Relaxed structures: TiTaW

In TiTaW, one Ta atom in 9 was replaced by Mn, Mo or Hf. All runs used one cell of 27 atoms, in which the atoms and the lattice relaxed.

TiTaW (P3m1), relaxed in r2SCAN:
{"group": "P3m1", "cell": {"a": 4.532, "c": 2.832}, "sites": [["Ta", "1b", "1/3", "2/3", 0.6091], ["Ti", "1a", 0, 0, 0.002], ["W", "1c", "2/3", "1/3", 0.3155]]}

TiTaW (P3m1), relaxed in PBEsol:
{"group": "P3m1", "cell": {"a": 4.505, "c": 2.799}, "sites": [["Ta", "1b", "1/3", "2/3", 0.6133], ["Ti", "1a", 0, 0, 0.9981], ["W", "1c", "2/3", "1/3", 0.3153]]}

TiTaW (P3m1), relaxed in HSE06:
{"group": "P3m1", "cell": {"a": 4.527, "c": 2.839}, "sites": [["Ta", "1b", "1/3", "2/3", 0.6044], ["Ti", "1a", 0, 0, 0.0074], ["W", "1c", "2/3", "1/3", 0.3149]]}

Mn substituting for Ta in TiTaW (P3m1), 1 in 9, relaxed in r2SCAN:
{"group": "R3m", "cell": {"a": 13.532, "c": 8.418}, "sites": [["Mn", "3a", 0, 0, 0.9839], ["Ta", "3a", 0, 0, 0.3095], ["Ta", "3a", 0, 0, 0.6572], ["Ta", "18c", 0.0012, 0.3344, 0.6484], ["Ti", "9b", 0.2142, 0.1071, 0.1066], ["Ti", "9b", 0.2213, 0.4426, 0.4437], ["Ti", "9b", 0.222, 0.111, 0.4431], ["W", "9b", 0.108, 0.216, 0.8861], ["W", "9b", 0.1104, 0.2208, 0.5512], ["W", "9b", 0.111, 0.5555, 0.8824]]}

Mn substituting for Ta in TiTaW (P3m1), 1 in 9, relaxed in PBEsol:
{"group": "R3m", "cell": {"a": 13.455, "c": 8.316}, "sites": [["Mn", "3a", 0, 0, 0.9845], ["Ta", "3a", 0, 0, 0.3105], ["Ta", "3a", 0, 0, 0.6588], ["Ta", "18c", 0.001, 0.3343, 0.6499], ["Ti", "9b", 0.2146, 0.1073, 0.1057], ["Ti", "9b", 0.2219, 0.4438, 0.4433], ["Ti", "9b", 0.2221, 0.1111, 0.442], ["W", "9b", 0.1084, 0.2169, 0.8852], ["W", "9b", 0.1105, 0.2211, 0.5509], ["W", "9b", 0.111, 0.2221, 0.2152]]}

Mn substituting for Ta in TiTaW (P3m1), 1 in 9, relaxed in HSE06:
{"group": "R3m", "cell": {"a": 13.521, "c": 8.439}, "sites": [["Mn", "3a", 0, 0, 0.6521], ["Ta", "3a", 0, 0, 0.3225], ["Ta", "3a", 0, 0, 0.9745], ["Ta", "18c", 0.0017, 0.3348, 0.3136], ["Ti", "9b", 0.2127, 0.1064, 0.7737], ["Ti", "9b", 0.2197, 0.4394, 0.1106], ["Ti", "9b", 0.222, 0.111, 0.1107], ["W", "9b", 0.1069, 0.2138, 0.5542], ["W", "9b", 0.1101, 0.2202, 0.2178], ["W", "9b", 0.1105, 0.5552, 0.5494]]}

Mo substituting for Ta in TiTaW (P3m1), 1 in 9, relaxed in r2SCAN:
{"group": "R3m", "cell": {"a": 13.579, "c": 8.459}, "sites": [["Mo", "3a", 0, 0, 0.9838], ["Ta", "3a", 0, 0, 0.3119], ["Ta", "3a", 0, 0, 0.6516], ["Ta", "18c", 0.0009, 0.3341, 0.648], ["Ti", "9b", 0.2185, 0.1092, 0.1092], ["Ti", "9b", 0.2212, 0.4423, 0.4431], ["Ti", "9b", 0.2221, 0.1111, 0.4437], ["W", "9b", 0.1094, 0.2187, 0.8847], ["W", "9b", 0.1104, 0.5552, 0.8837], ["W", "9b", 0.1107, 0.2213, 0.5504]]}

Mo substituting for Ta in TiTaW (P3m1), 1 in 9, relaxed in PBEsol:
{"group": "R3m", "cell": {"a": 13.501, "c": 8.356}, "sites": [["Mo", "3a", 0, 0, 0.9851], ["Ta", "3a", 0, 0, 0.3132], ["Ta", "3a", 0, 0, 0.6532], ["Ta", "18c", 0.0008, 0.334, 0.6495], ["Ti", "9b", 0.2187, 0.1093, 0.108], ["Ti", "9b", 0.2214, 0.4429, 0.4422], ["Ti", "9b", 0.2222, 0.1111, 0.4424], ["W", "9b", 0.1096, 0.2191, 0.8844], ["W", "9b", 0.1105, 0.5553, 0.8833], ["W", "9b", 0.1107, 0.2214, 0.5503]]}

Mo substituting for Ta in TiTaW (P3m1), 1 in 9, relaxed in HSE06:
{"group": "R3m", "cell": {"a": 13.563, "c": 8.478}, "sites": [["Mo", "3a", 0, 0, 0.65], ["Ta", "3a", 0, 0, 0.3167], ["Ta", "3a", 0, 0, 0.9772], ["Ta", "18c", 0.0011, 0.3342, 0.3132], ["Ti", "9b", 0.2175, 0.1087, 0.7771], ["Ti", "9b", 0.2206, 0.4412, 0.111], ["Ti", "9b", 0.2221, 0.1111, 0.112], ["W", "9b", 0.1088, 0.2176, 0.5517], ["W", "9b", 0.1102, 0.5551, 0.5503], ["W", "9b", 0.1105, 0.2209, 0.2168]]}

Hf substituting for Ta in TiTaW (P3m1), 1 in 9, relaxed in r2SCAN:
{"group": "R3m", "cell": {"a": 13.613, "c": 8.534}, "sites": [["Hf", "3a", 0, 0, 0.6483], ["Ta", "3a", 0, 0, 0.3099], ["Ta", "3a", 0, 0, 0.9836], ["Ta", "18c", 0.0001, 0.3334, 0.3139], ["Ti", "9b", 0.2211, 0.4422, 0.4474], ["Ti", "9b", 0.222, 0.4441, 0.7791], ["Ti", "9b", 0.2222, 0.4444, 0.1115], ["W", "9b", 0.107, 0.5535, 0.2144], ["W", "9b", 0.1106, 0.5553, 0.8824], ["W", "9b", 0.1109, 0.5554, 0.5501]]}

Hf substituting for Ta in TiTaW (P3m1), 1 in 9, relaxed in PBEsol:
{"group": "R3m", "cell": {"a": 13.53, "c": 8.432}, "sites": [["Hf", "3a", 0, 0, 0.9824], ["Ta", "3a", 0, 0, 0.3182], ["Ta", "3a", 0, 0, 0.6448], ["Ta", "18c", 0, 0.3333, 0.3153], ["Ti", "9b", 0.2211, 0.4421, 0.7793], ["Ti", "9b", 0.2221, 0.4443, 0.1112], ["Ti", "9b", 0.2222, 0.4443, 0.4436], ["W", "9b", 0.1074, 0.5537, 0.5478], ["W", "9b", 0.1106, 0.5553, 0.2156], ["W", "9b", 0.1108, 0.5554, 0.8834]]}

Hf substituting for Ta in TiTaW (P3m1), 1 in 9, relaxed in HSE06:
{"group": "R3m", "cell": {"a": 13.6, "c": 8.564}, "sites": [["Hf", "3a", 0, 0, 0.9806], ["Ta", "3a", 0, 0, 0.3149], ["Ta", "3a", 0, 0, 0.6411], ["Ta", "18c", 0.0003, 0.3335, 0.6456], ["Ti", "9b", 0.2209, 0.4419, 0.7831], ["Ti", "9b", 0.2219, 0.4437, 0.1144], ["Ti", "9b", 0.2222, 0.4444, 0.4466], ["W", "9b", 0.1066, 0.5533, 0.5472], ["W", "9b", 0.1104, 0.5552, 0.2153], ["W", "9b", 0.1108, 0.5554, 0.8835]]}
